Relaxed structures: Ta2Nb2C3Si

In Ta2Nb2C3Si, every Nb atom was replaced by V or Zr. Each began in the structure of Ta2Nb2C3Si, and the atoms and the lattice relaxed within its symmetry.

Ta2Nb2C3Si (R3m), unstable to distortion according to a learned potential, relaxed in PBE (CP2K):
{"group": "R3m", "cell": {"a": 3.144, "c": 35.803}, "sites": [["C", "3a", 0, 0, 0.3648], ["C", "3a", 0, 0, 0.6259], ["C", "3a", 0, 0, 0.8848], ["Nb", "3a", 0, 0, 0.2547], ["Nb", "3a", 0, 0, 0.5189], ["Si", "3a", 0, 0, 0.1243], ["Ta", "3a", 0, 0, 0.7312], ["Ta", "3a", 0, 0, 0.9956]]}

Ta2V2C3Si (R3m), unstable to distortion according to a learned potential, relaxed in PBE (CP2K):
{"group": "R3m", "cell": {"a": 3.041, "c": 34.604}, "sites": [["C", "3a", 0, 0, 0.3636], ["C", "3a", 0, 0, 0.6208], ["C", "3a", 0, 0, 0.8843], ["Si", "3a", 0, 0, 0.1297], ["Ta", "3a", 0, 0, 0.7333], ["Ta", "3a", 0, 0, 0.9924], ["V", "3a", 0, 0, 0.253], ["V", "3a", 0, 0, 0.5229]]}

Ta2Zr2C3Si (R3m), unstable to distortion according to a learned potential, relaxed in PBE (CP2K):
{"group": "R3m", "cell": {"a": 3.254, "c": 35.612}, "sites": [["C", "3a", 0, 0, 0.1168], ["C", "3a", 0, 0, 0.3707], ["C", "3a", 0, 0, 0.6331], ["Si", "3a", 0, 0, 0.8795], ["Ta", "3a", 0, 0, 0.0027], ["Ta", "3a", 0, 0, 0.2682], ["Zr", "3a", 0, 0, 0.4854], ["Zr", "3a", 0, 0, 0.7435]]}

Ta2Zr2C3Si (R3m), held on the lattice of Ta2Nb2C3Si, relaxed in LDA (VASP):
{"group": "R3m", "cell": {"a": 3.105, "c": 35.384}, "sites": [["C", "3a", 0, 0, 0.3665], ["C", "3a", 0, 0, 0.6287], ["C", "3a", 0, 0, 0.8835], ["Si", "3a", 0, 0, 0.1215], ["Ta", "3a", 0, 0, 0.7325], ["Ta", "3a", 0, 0, 0.997], ["Zr", "3a", 0, 0, 0.2558], ["Zr", "3a", 0, 0, 0.5145]]}

Ta2Zr2C3Si (R3m), held on the lattice of Ta2Nb2C3Si, relaxed in PBE (CP2K):
{"group": "R3m", "cell": {"a": 3.144, "c": 35.802}, "sites": [["C", "3a", 0, 0, 0.1165], ["C", "3a", 0, 0, 0.3708], ["C", "3a", 0, 0, 0.6335], ["Si", "3a", 0, 0, 0.8789], ["Ta", "3a", 0, 0, 0.0028], ["Ta", "3a", 0, 0, 0.2677], ["Zr", "3a", 0, 0, 0.4856], ["Zr", "3a", 0, 0, 0.744]]}
